Relaxed structures: Mg4YCu

In Mg4YCu, one Mg atom in 32 (site 2 of 6) was replaced by Cd or Pb. All runs used one cell of 48 atoms, in which the atoms and the lattice relaxed.

Mg4YCu (Cmmm), relaxed in HSE06:
{"group": "Cmmm", "cell": {"a": 13.497, "b": 20.137, "c": 3.951}, "sites": [["Cu", "8q", 0.1599, 0.394, 0.5], ["Mg", "2a", 0, 0, 0], ["Mg", "2c", 0, 0.5, 0.5], ["Mg", "4i", 0, 0.1652, 0], ["Mg", "8p", 0.245, 0.1688, 0], ["Mg", "8q", 0.119, 0.2551, 0.5], ["Mg", "8q", 0.1308, 0.08, 0.5], ["Y", "4g", 0.1994, 0.5, 0], ["Y", "4i", 0, 0.3665, 0]]}

Cd substituting for Mg (site 2 of 6) in Mg4YCu (Cmmm), 1 in 32, relaxed in r2SCAN:
{"group": "Cmmm", "cell": {"a": 13.435, "b": 20.073, "c": 7.82}, "sites": [["Cd", "2c", 0, 0.5, 0.5], ["Cu", "8p", 0.1581, 0.3952, 0], ["Cu", "8q", 0.1611, 0.3933, 0.5], ["Mg", "2b", 0, 0.5, 0], ["Mg", "4k", 0, 0, 0.2504], ["Mg", "8n", 0, 0.1658, 0.2494], ["Mg", "8p", 0.1191, 0.2559, 0], ["Mg", "8p", 0.1313, 0.0801, 0], ["Mg", "8q", 0.1201, 0.2553, 0.5], ["Mg", "8q", 0.1311, 0.0808, 0.5], ["Mg", "16r", 0.2455, 0.1686, 0.248], ["Y", "8n", 0, 0.3675, 0.2525], ["Y", "8o", 0.1987, 0.5, 0.2523]]}

Cd substituting for Mg (site 2 of 6) in Mg4YCu (Cmmm), 1 in 32, relaxed in PBEsol:
{"group": "Cmmm", "cell": {"a": 13.376, "b": 20.005, "c": 7.745}, "sites": [["Cd", "2c", 0, 0.5, 0.5], ["Cu", "8p", 0.1569, 0.3959, 0], ["Cu", "8q", 0.1591, 0.3946, 0.5], ["Mg", "2b", 0, 0.5, 0], ["Mg", "4k", 0, 0, 0.2497], ["Mg", "8n", 0, 0.165, 0.2493], ["Mg", "8p", 0.1178, 0.2569, 0], ["Mg", "8p", 0.1335, 0.0794, 0], ["Mg", "8q", 0.1185, 0.2564, 0.5], ["Mg", "8q", 0.1329, 0.0799, 0.5], ["Mg", "16r", 0.2459, 0.1687, 0.2488], ["Y", "8n", 0, 0.3691, 0.2522], ["Y", "8o", 0.1967, 0.5, 0.2522]]}

Cd substituting for Mg (site 2 of 6) in Mg4YCu (Cmmm), 1 in 32, relaxed in HSE06:
{"group": "Cmmm", "cell": {"a": 13.496, "b": 20.126, "c": 7.89}, "sites": [["Cd", "2c", 0, 0.5, 0.5], ["Cu", "8p", 0.1589, 0.3945, 0], ["Cu", "8q", 0.1614, 0.3931, 0.5], ["Mg", "2b", 0, 0.5, 0], ["Mg", "4k", 0, 0, 0.2502], ["Mg", "8n", 0, 0.165, 0.2497], ["Mg", "8p", 0.1184, 0.2554, 0], ["Mg", "8p", 0.1312, 0.0797, 0], ["Mg", "8q", 0.1192, 0.2551, 0.5], ["Mg", "8q", 0.1309, 0.0801, 0.5], ["Mg", "16r", 0.245, 0.1688, 0.2486], ["Y", "8n", 0, 0.367, 0.2523], ["Y", "8o", 0.1988, 0.5, 0.2519]]}

Pb substituting for Mg (site 2 of 6) in Mg4YCu (Cmmm), 1 in 32, relaxed in r2SCAN:
{"group": "Cmmm", "cell": {"a": 13.491, "b": 20.274, "c": 7.726}, "sites": [["Cu", "8p", 0.157, 0.3963, 0], ["Cu", "8q", 0.1634, 0.3921, 0.5], ["Mg", "2b", 0, 0.5, 0], ["Mg", "4k", 0, 0, 0.2534], ["Mg", "8n", 0, 0.1659, 0.2508], ["Mg", "8p", 0.1177, 0.2564, 0], ["Mg", "8p", 0.1304, 0.0799, 0], ["Mg", "8q", 0.1206, 0.256, 0.5], ["Mg", "8q", 0.132, 0.0811, 0.5], ["Mg", "16r", 0.2452, 0.1688, 0.2452], ["Pb", "2c", 0, 0.5, 0.5], ["Y", "8n", 0, 0.3667, 0.2512], ["Y", "8o", 0.2016, 0.5, 0.2502]]}

Pb substituting for Mg (site 2 of 6) in Mg4YCu (Cmmm), 1 in 32, relaxed in PBEsol:
{"group": "Cmmm", "cell": {"a": 13.42, "b": 20.168, "c": 7.675}, "sites": [["Cu", "8p", 0.1564, 0.3968, 0], ["Cu", "8q", 0.1614, 0.3933, 0.5], ["Mg", "2b", 0, 0.5, 0], ["Mg", "4k", 0, 0, 0.2525], ["Mg", "8n", 0, 0.1652, 0.2505], ["Mg", "8p", 0.1168, 0.2573, 0], ["Mg", "8p", 0.1325, 0.0792, 0], ["Mg", "8q", 0.1191, 0.2569, 0.5], ["Mg", "8q", 0.1335, 0.0801, 0.5], ["Mg", "16r", 0.2455, 0.1688, 0.2462], ["Pb", "2c", 0, 0.5, 0.5], ["Y", "8n", 0, 0.3678, 0.2509], ["Y", "8o", 0.1998, 0.5, 0.2501]]}

Pb substituting for Mg (site 2 of 6) in Mg4YCu (Cmmm), 1 in 32, relaxed in HSE06:
{"group": "Cmmm", "cell": {"a": 13.564, "b": 20.393, "c": 7.755}, "sites": [["Cu", "8p", 0.1578, 0.3958, 0], ["Cu", "8q", 0.1635, 0.392, 0.5], ["Mg", "2b", 0, 0.5, 0], ["Mg", "4k", 0, 0, 0.253], ["Mg", "8n", 0, 0.1651, 0.2509], ["Mg", "8p", 0.1168, 0.2564, 0], ["Mg", "8p", 0.1307, 0.0793, 0], ["Mg", "8q", 0.1195, 0.2561, 0.5], ["Mg", "8q", 0.1322, 0.0803, 0.5], ["Mg", "16r", 0.2446, 0.1691, 0.2455], ["Pb", "2c", 0, 0.5, 0.5], ["Y", "8n", 0, 0.3665, 0.251], ["Y", "8o", 0.2018, 0.5, 0.2498]]}
